Crystal record: Ca2MoSeO8 (P2/c)

This crystal was derived from CaMoO4 (I41/a) by making a 2 + 2 superlattice of Mo and Se (001) planes.

Method
VASP relaxed the cell in r2SCAN, with PBE PAW potentials (O, Ca_sv, Se, Mo_sv), a 520 eV cutoff, Gaussian smearing of 0.02 eV. A copy was also relaxed with the hybrid HSE06 (VASP) and PBEsol (VASP).

Computing times, on virtual CPUs of a shared Intel Xeon server
Method | k-points | One run
r2SCAN (VASP) | 4×4×2 | not given
r2SCAN (GPAW) | 4×4×2 | 63 min on 8 CPUs
PBEsol (VASP) | 4×4×2 | not given
HSE06 (VASP) | 3×3×2 | not given
HSEsol (VASP) | 2×2×1 | not given
One run is the wall time to compute the 24-atom cell from scratch, at fixed geometry with those k-points, plus any analysis of its bands, orbitals and charges, which differs between methods. Semilocal runs correct the energies, forces and stresses of HSE06 (VASP) for a coarse k-mesh, and a single run's time leaves them out.

The HSE06 k-mesh is coarse, which can put its gap about 0.05 eV off.

Structure
Monoclinic, P2/c (No. 13), with a = 5.146 Å, b = 11.500 Å, c = 5.171 Å, β = 90.0°
O 4g (0.143, 0.2044, 0.522), 4g (0.358, 0.2918, 0.007), 4g (0.234, 0.0474, 0.886), 4g (0.251, 0.5423, 0.105)
Ca 2f (1/2, 0.1239, 1/4), 2e (0, 0.3744, 1/4)
Se 2e (0, 0.1252, 3/4)
Mo 2f (1/2, 0.6272, 1/4)

Ca has 8 O at 2.42 to 2.52 Å; Mo has 4 O at 1.78 Å; Se has 4 O at 1.66 Å.

Stability
At 0 K, the machine-learned potential PET-OMat-S+D3(BJ) finds no imaginary vibration at the zone centre.

Properties
Property | r2SCAN | HSE06 | PBEsol
Band gap (eV) | 3.88 | 5.19 | 3.45
Formation energy (eV/atom) | −2.317 | −2.154 | −2.185
Volume per atom (Å³) | 12.75 | 12.86 | 12.57
Harmonic-mean electron mass (m_e) | 3.279 | 2.845 | 3.249
Harmonic-mean hole mass (m_e) | 2.34 | 2.44 | 2.26

In r2SCAN the gap is direct in this ordered cell; the valence edge is mainly O p; the conduction edge is mainly Mo d.